Relaxed structures: MnFeNi6

In MnFeNi6, every Fe atom was replaced by Co, Pd or Pt. Each began in the structure of MnFeNi6, and the atoms and the lattice relaxed within its symmetry.

MnCoNi6 (P4/mmm), spin-polarized, relaxed in PBE (GPAW):
{"group": "P4/mmm", "cell": {"a": 5.014, "c": 3.561}, "sites": [["Co", "1a", 0, 0, 0], ["Mn", "1c", 0.5, 0.5, 0], ["Ni", "2f", 0, 0.5, 0], ["Ni", "4k", 0.2455, 0.2455, 0.5]]}

MnPdNi6 (P4/mmm), spin-polarized, relaxed in PBE (GPAW):
{"group": "P4/mmm", "cell": {"a": 5.117, "c": 3.594}, "sites": [["Mn", "1c", 0.5, 0.5, 0], ["Ni", "2f", 0, 0.5, 0], ["Ni", "4k", 0.2545, 0.2545, 0.5], ["Pd", "1a", 0, 0, 0]]}

MnPtNi6 (P4/mmm), spin-polarized, relaxed in PBE (GPAW):
{"group": "P4/mmm", "cell": {"a": 5.116, "c": 3.619}, "sites": [["Mn", "1c", 0.5, 0.5, 0], ["Ni", "2f", 0, 0.5, 0], ["Ni", "4k", 0.2539, 0.2539, 0.5], ["Pt", "1a", 0, 0, 0]]}
